Relaxed structures: Ta4Au

Biaxial strain was applied to Ta4Au in the (110) plane. Positive strain is tensile. Indices refer to the conventional cell of the ordered crystal (I4/m). On the cubic axes of the simpler crystal in which Ta and Au aren't told apart, (110) is of the type {310}. The atoms and the rest of the lattice relaxed, so that the only stress is the imposed one.

Ta4Au (I4/m), relaxed in vdW-DF3-opt2 (Quantum ESPRESSO):
{"group": "I4/m", "cell": {"a": 7.149, "c": 3.47}, "sites": [["Au", "2a", 0, 0, 0], ["Ta", "8h", 0.1018, 0.693, 0.5]]}

Ta4Au (I4/m), relaxed in LDA (VASP):
{"group": "I4/m", "cell": {"a": 7.063, "c": 3.45}, "sites": [["Au", "2a", 0, 0, 0], ["Ta", "8h", 0.1029, 0.6933, 0.5]]}

Ta4Au (I4/m), relaxed in vdW-DF2 (SIESTA):
{"group": "I4/m", "cell": {"a": 7.401, "c": 3.513}, "sites": [["Au", "2a", 0, 0, 0], ["Ta", "8h", 0.0996, 0.6909, 0.5]]}

Ta4Au (I4/m), -1% biaxial strain in the (110) plane, relaxed in r2SCAN (our DFT code):
{"group": "C2/m", "cell": {"a": 10.012, "b": 3.456, "c": 7.141, "beta": 134.22}, "sites": [["Au", "2a", 0, 0, 0], ["Ta", "4i", 0.1016, 0.5, 0.4084], ["Ta", "4i", 0.1937, 0, 0.7959]]}

Ta4Au (I4/m), -1% biaxial strain in the (110) plane, relaxed in PBEsol (our DFT code):
{"group": "C2/m", "cell": {"a": 9.946, "b": 3.438, "c": 7.094, "beta": 134.23}, "sites": [["Au", "2a", 0, 0, 0], ["Ta", "4i", 0.1017, 0.5, 0.4083], ["Ta", "4i", 0.1937, 0, 0.7961]]}

Ta4Au (I4/m), -1% biaxial strain in the (110) plane, relaxed in HSE06 (our DFT code):
{"group": "C2/m", "cell": {"a": 10.043, "b": 3.445, "c": 7.161, "beta": 134.18}, "sites": [["Au", "2a", 0, 0, 0], ["Ta", "4i", 0.1012, 0.5, 0.4093], ["Ta", "4i", 0.193, 0, 0.7948]]}

Ta4Au (I4/m), -1% biaxial strain in the (110) plane, relaxed in HISS (our DFT code):
{"group": "C2/m", "cell": {"a": 10.021, "b": 3.447, "c": 7.141, "beta": 134.14}, "sites": [["Au", "2a", 0, 0, 0], ["Ta", "4i", 0.1015, 0.5, 0.4096], ["Ta", "4i", 0.1936, 0, 0.7957]]}

Ta4Au (I4/m), +1% biaxial strain in the (110) plane, relaxed in r2SCAN (our DFT code):
{"group": "C2/m", "cell": {"a": 10.001, "b": 3.526, "c": 7.132, "beta": 134.27}, "sites": [["Au", "2a", 0, 0, 0], ["Ta", "4i", 0.102, 0.5, 0.409], ["Ta", "4i", 0.1939, 0, 0.7965]]}

Ta4Au (I4/m), +1% biaxial strain in the (110) plane, relaxed in PBEsol (our DFT code):
{"group": "C2/m", "cell": {"a": 9.933, "b": 3.507, "c": 7.086, "beta": 134.27}, "sites": [["Au", "2a", 0, 0, 0], ["Ta", "4i", 0.102, 0.5, 0.4088], ["Ta", "4i", 0.1939, 0, 0.7966]]}

Ta4Au (I4/m), +1% biaxial strain in the (110) plane, relaxed in HSE06 (our DFT code):
{"group": "C2/m", "cell": {"a": 10.024, "b": 3.515, "c": 7.149, "beta": 134.22}, "sites": [["Au", "2a", 0, 0, 0], ["Ta", "4i", 0.1016, 0.5, 0.4101], ["Ta", "4i", 0.1932, 0, 0.7954]]}

Ta4Au (I4/m), +1% biaxial strain in the (110) plane, relaxed in HISS (our DFT code):
{"group": "C2/m", "cell": {"a": 10.0, "b": 3.516, "c": 7.126, "beta": 134.17}, "sites": [["Au", "2a", 0, 0, 0], ["Ta", "4i", 0.102, 0.5, 0.4104], ["Ta", "4i", 0.1939, 0, 0.7965]]}

Ta4Au (I4/m), +2% biaxial strain in the (110) plane, relaxed in r2SCAN (our DFT code):
{"group": "C2/m", "cell": {"a": 9.894, "b": 3.561, "c": 7.117, "beta": 133.55}, "sites": [["Au", "2a", 0, 0, 0], ["Ta", "4i", 0.1016, 0.5, 0.4091], ["Ta", "4i", 0.1946, 0, 0.7973]]}

Ta4Au (I4/m), +2% biaxial strain in the (110) plane, relaxed in PBEsol (our DFT code):
{"group": "C2/m", "cell": {"a": 9.825, "b": 3.542, "c": 7.072, "beta": 133.57}, "sites": [["Au", "2a", 0, 0, 0], ["Ta", "4i", 0.1016, 0.5, 0.4087], ["Ta", "4i", 0.1945, 0, 0.7974]]}

Ta4Au (I4/m), +2% biaxial strain in the (110) plane, relaxed in vdW-DF3-opt2 (Quantum ESPRESSO):
{"group": "C2/m", "cell": {"a": 9.886, "b": 3.54, "c": 7.115, "beta": 133.56}, "sites": [["Au", "2a", 0, 0, 0], ["Ta", "4i", 0.1012, 0.5, 0.4087], ["Ta", "4i", 0.1937, 0, 0.7961]]}

Ta4Au (I4/m), +2% biaxial strain in the (110) plane, relaxed in LDA (VASP):
{"group": "C2/m", "cell": {"a": 9.767, "b": 3.518, "c": 7.038, "beta": 133.63}, "sites": [["Au", "2a", 0, 0, 0], ["Ta", "4i", 0.1022, 0.5, 0.4093], ["Ta", "4i", 0.194, 0, 0.7975]]}

Ta4Au (I4/m), +2% biaxial strain in the (110) plane, relaxed in HSE06 (our DFT code):
{"group": "C2/m", "cell": {"a": 9.912, "b": 3.55, "c": 7.127, "beta": 133.45}, "sites": [["Au", "2a", 0, 0, 0], ["Ta", "4i", 0.1009, 0.5, 0.4103], ["Ta", "4i", 0.1944, 0, 0.7966]]}

Ta4Au (I4/m), +2% biaxial strain in the (110) plane, relaxed in HISS (our DFT code):
{"group": "C2/m", "cell": {"a": 9.877, "b": 3.551, "c": 7.074, "beta": 133.14}, "sites": [["Au", "2a", 0, 0, 0], ["Ta", "4i", 0.1003, 0.5, 0.4105], ["Ta", "4i", 0.1965, 0, 0.798]]}

Ta4Au (I4/m), +2% biaxial strain in the (110) plane, relaxed in vdW-DF2 (SIESTA):
{"group": "C2/m", "cell": {"a": 10.226, "b": 3.583, "c": 7.349, "beta": 133.42}, "sites": [["Au", "2a", 0, 0, 0], ["Ta", "4i", 0.0993, 0.5, 0.4088], ["Ta", "4i", 0.191, 0, 0.7907]]}

Ta4Au (I4/m), +2% biaxial strain in the (110) plane, other dimensions held, relaxed in r2SCAN (our DFT code):
{"group": "C2/m", "cell": {"a": 10.114, "b": 3.561, "c": 7.223, "beta": 134.43}, "sites": [["Au", "2a", 0, 0, 0], ["Ta", "4i", 0.1014, 0.5, 0.4091], ["Ta", "4i", 0.1934, 0, 0.7954]]}

Ta4Au (I4/m), +2% biaxial strain in the (110) plane, other dimensions held, relaxed in PBEsol (our DFT code):
{"group": "C2/m", "cell": {"a": 10.046, "b": 3.542, "c": 7.175, "beta": 134.43}, "sites": [["Au", "2a", 0, 0, 0], ["Ta", "4i", 0.1014, 0.5, 0.4087], ["Ta", "4i", 0.1934, 0, 0.7954]]}

Ta4Au (I4/m), +2% biaxial strain in the (110) plane, other dimensions held, relaxed in HSE06 (our DFT code):
{"group": "C2/m", "cell": {"a": 10.145, "b": 3.55, "c": 7.246, "beta": 134.43}, "sites": [["Au", "2a", 0, 0, 0], ["Ta", "4i", 0.101, 0.5, 0.4103], ["Ta", "4i", 0.1926, 0, 0.7942]]}

Ta4Au (I4/m), +2% biaxial strain in the (110) plane, other dimensions held, relaxed in HISS (our DFT code):
{"group": "C2/m", "cell": {"a": 10.122, "b": 3.551, "c": 7.229, "beta": 134.43}, "sites": [["Au", "2a", 0, 0, 0], ["Ta", "4i", 0.1016, 0.5, 0.4107], ["Ta", "4i", 0.1933, 0, 0.7954]]}
